Relaxed structures: Ni2InSn2

Films of Ni2InSn2 with (100) faces were cut to different thicknesses. Each has the bulk's composition, and bare surfaces. Indices refer to the conventional cell of the ordered crystal (Pmmn). On the tetragonal axes of the simpler crystal in which In and Sn aren't told apart, (100) is of the type {100}. The in-plane lattice was held at the bulk's, and all atoms relaxed.

Ni2InSn2 (Pmmn), relaxed in PBEsol:
{"group": "Pmmn", "origin": 2, "cell": {"a": 4.383, "b": 4.436, "c": 9.156}, "sites": [["In", "2b", 0.25, 0.75, 0.828], ["Ni", "2a", 0.25, 0.25, 0.6648], ["Ni", "2a", 0.25, 0.25, 0.9931], ["Sn", "2b", 0.25, 0.75, 0.1668], ["Sn", "2b", 0.25, 0.75, 0.5023]]}

Ni2InSn2 (Pmmn), relaxed in r2SCAN+rVV10:
{"group": "Pmmn", "origin": 2, "cell": {"a": 4.379, "b": 4.441, "c": 9.145}, "sites": [["In", "2b", 0.25, 0.75, 0.8281], ["Ni", "2a", 0.25, 0.25, 0.6642], ["Ni", "2a", 0.25, 0.25, 0.9939], ["Sn", "2b", 0.25, 0.75, 0.1667], ["Sn", "2b", 0.25, 0.75, 0.5024]]}

The (100) surface of Ni2InSn2 (Pmmn), 4.4 Å film, relaxed in r2SCAN:
10
Lattice="4.4605 0 0 0 9.1849 0 0 0 15.1917" pbc="T T F"
In 0 1.567 6.394
Sn 0 7.712 6.351
Sn 0 4.545 6.533
Ni 2.23 0.1 6.672
Ni 2.23 2.959 6.701
Ni 0 6.226 8.491
Ni 0 9.085 8.52
Sn 2.23 4.64 8.658
Sn 2.23 1.473 8.84
In 2.23 7.617 8.798

The (100) surface of Ni2InSn2 (Pmmn), 4.4 Å film, relaxed in PBEsol:
10
Lattice="4.4363 0 0 0 9.1563 0 0 0 15.1917" pbc="T T F"
Sn 0 7.691 6.343
In 0 1.561 6.393
Sn 0 4.518 6.534
Ni 2.218 0.103 6.679
Ni 2.218 2.945 6.712
Ni 0 6.211 8.48
Ni 0 9.054 8.512
Sn 2.218 4.638 8.658
Sn 2.218 1.466 8.849
In 2.218 7.596 8.799

The (100) surface of Ni2InSn2 (Pmmn), 4.4 Å film, relaxed in r2SCAN+rVV10:
10
Lattice="4.4409 0 0 0 9.1456 0 0 0 15.1917" pbc="T T F"
In 0 1.556 6.383
Sn 0 7.669 6.351
Sn 0 4.53 6.531
Ni 2.22 0.095 6.679
Ni 2.22 2.949 6.691
Ni 0 6.197 8.501
Ni 0 9.05 8.513
Sn 2.22 4.616 8.661
Sn 2.22 1.476 8.841
In 2.22 7.589 8.808

The (100) surface of Ni2InSn2 (Pmmn), 6.6 Å film, relaxed in r2SCAN:
15
Lattice="4.4605 0 0 0 9.1849 0 0 0 17.3833" pbc="T T F"
In 0 1.554 6.24
Sn 0 7.711 6.33
Sn 0 4.594 6.506
Ni 2.23 0.126 6.645
Ni 2.23 3.006 6.665
Sn 2.23 1.504 8.692
Sn 2.23 4.636 8.692
Ni 0 6.156 8.692
In 2.23 7.579 8.692
Ni 0 9.014 8.692
Ni 2.23 0.126 10.738
Ni 2.23 3.006 10.718
Sn 0 4.594 10.877
In 0 1.554 11.143
Sn 0 7.711 11.054

The (100) surface of Ni2InSn2 (Pmmn), 6.6 Å film, relaxed in PBEsol:
15
Lattice="4.4363 0 0 0 9.1563 0 0 0 17.3833" pbc="T T F"
In 0 1.551 6.26
Sn 0 7.684 6.347
Sn 0 4.571 6.514
Ni 2.218 0.122 6.653
Ni 2.218 2.994 6.666
Sn 2.218 1.507 8.692
Sn 2.218 4.624 8.692
Ni 0 6.146 8.692
In 2.218 7.557 8.692
Ni 0 8.996 8.692
Ni 2.218 0.122 10.73
Ni 2.218 2.994 10.717
Sn 0 4.571 10.87
Sn 0 7.684 11.037
In 0 1.551 11.124

The (100) surface of Ni2InSn2 (Pmmn), 6.6 Å film, relaxed in r2SCAN+rVV10:
15
Lattice="4.4409 0 0 0 9.1456 0 0 0 17.3833" pbc="T T F"
In 0 1.546 6.253
Sn 0 7.67 6.339
Sn 0 4.577 6.505
Ni 2.22 0.117 6.651
Ni 2.22 2.999 6.664
Sn 2.22 1.503 8.692
Sn 2.22 4.617 8.692
Ni 0 6.13 8.692
In 2.22 7.547 8.692
Ni 0 8.987 8.692
Ni 2.22 0.117 10.733
Ni 2.22 2.999 10.719
Sn 0 4.577 10.878
Sn 0 7.67 11.045
In 0 1.546 11.131

The (100) surface of Ni2InSn2 (Pmmn), 8.8 Å film, relaxed in r2SCAN:
20
Lattice="4.4605 0 0 0 9.1849 0 0 0 19.575" pbc="T T F"
In 0 1.584 6.289
Sn 0 7.729 6.333
Sn 0 4.618 6.45
Ni 2.23 0.184 6.66
Ni 2.23 3.007 6.679
In 2.23 7.586 8.555
Sn 2.23 1.536 8.747
Sn 2.23 4.632 8.655
Ni 0 6.106 8.725
Ni 0 9.102 8.733
Ni 2.23 0.083 10.842
Sn 0 7.648 10.828
Ni 2.23 3.079 10.851
Sn 0 4.553 10.92
In 0 1.599 11.02
Ni 0 6.178 12.896
Ni 0 9.001 12.915
Sn 2.23 4.567 13.125
Sn 2.23 1.456 13.242
In 2.23 7.6 13.286

The (100) surface of Ni2InSn2 (Pmmn), 8.8 Å film, relaxed in PBEsol:
20
Lattice="4.4363 0 0 0 9.1563 0 0 0 19.575" pbc="T T F"
In 0 1.58 6.304
Sn 0 7.703 6.34
Sn 0 4.596 6.46
Ni 2.218 0.188 6.674
Ni 2.218 2.991 6.687
In 2.218 7.562 8.557
Sn 2.218 4.616 8.663
Ni 0 6.091 8.718
Ni 0 9.079 8.728
Sn 2.218 1.537 8.759
Ni 2.218 0.078 10.847
Sn 0 7.62 10.816
Ni 2.218 3.065 10.857
Sn 0 4.541 10.912
In 0 1.594 11.018
Ni 0 6.166 12.888
Ni 0 8.968 12.901
Sn 2.218 4.56 13.115
Sn 2.218 1.453 13.235
In 2.218 7.576 13.271

The (100) surface of Ni2InSn2 (Pmmn), 8.8 Å film, relaxed in r2SCAN+rVV10:
20
Lattice="4.4409 0 0 0 9.1456 0 0 0 19.575" pbc="T T F"
In 0 1.574 6.303
Sn 0 7.687 6.347
Sn 0 4.6 6.458
Ni 2.22 0.169 6.668
Ni 2.22 3.001 6.681
In 2.22 7.553 8.572
Sn 2.22 1.532 8.745
Sn 2.22 4.612 8.66
Ni 0 6.08 8.732
Ni 0 9.067 8.738
Ni 2.22 0.078 10.838
Ni 2.22 3.066 10.843
Sn 0 7.614 10.831
Sn 0 4.534 10.915
In 0 1.592 11.003
Ni 0 6.145 12.894
Ni 0 8.977 12.907
Sn 2.22 4.545 13.117
Sn 2.22 1.458 13.228
In 2.22 7.572 13.272
